Co3Pt2Si10 (C2/m)

This crystal was built from Co3Ni2Si10 (R-3m; itself made from CoSi2 by substitution) by replacing Ni by Pt.

We optimised the atoms and lattice with plane-wave PBEsol, keeping the symmetry. For comparison we relaxed it with the machine-learned potential MACE-MPA-0 and r2SCAN.

Computing times, on virtual CPUs of a shared Intel Xeon (Granite Rapids) server
Method | k-points | One run
PBEsol | 10×10×2 | 2.5 min on 1 CPU
r2SCAN | 10×10×2 | 84 s on 2 CPUs
MACE-MPA-0 | n/a | under 1 s on 1 CPU
One run is the wall time to compute the 15-atom cell from scratch, at fixed geometry with those k-points, plus any analysis of its bands, orbitals and charges, which differs between methods.

The relaxed crystal lies within 0.1 Å of the higher symmetry R-3m. In a test of crystals so near a higher symmetry, about one in twenty had stopped over 1 meV per atom short of its minimum. The density of states is a broadened average over interpolated bands, and can be 20% or more from the value at the Fermi level itself. The properties listed below are for a state with no moment on Co.

The crystal is monoclinic (C2/m). Its primitive cell in POSCAR format:
Co3Pt2Si10
1.0
-0.4743 -1.9215 -3.2948
-0.4743 1.9215 -3.2948
16.3171 0 -0.0622
Si Co Pt
10 3 2
Direct
0.6512 0.6512 0.9522
0.3488 0.3488 0.0478
0.2563 0.2563 0.7669
0.9546 0.9546 0.8633
0.8485 0.8485 0.5448
0.5468 0.5468 0.6399
0.4532 0.4532 0.3601
0.1515 0.1515 0.4552
0.0454 0.0454 0.1367
0.7437 0.7437 0.2331
0.6978 0.6978 0.0948
0.3022 0.3022 0.9052
0.5 0.5 0.5
0.9016 0.9016 0.7035
0.0984 0.0984 0.2965

Formation energy (eV/atom): PBEsol gives −0.559, MACE-MPA-0 gives −0.464, r2SCAN gives −0.432
Volume per atom (Å³): PBEsol gives 13.78, MACE-MPA-0 gives 14.28, r2SCAN gives 13.78
Bulk modulus (GPa): MACE-MPA-0 gives 170
Density of states within 0.4 eV of E_F (states/eV per atom): PBEsol gives 0.23, r2SCAN gives 0.21

It has no band gap in PBEsol.

At 0 K, MACE-MPA-0 finds no imaginary vibration in a supercell of 60 atoms.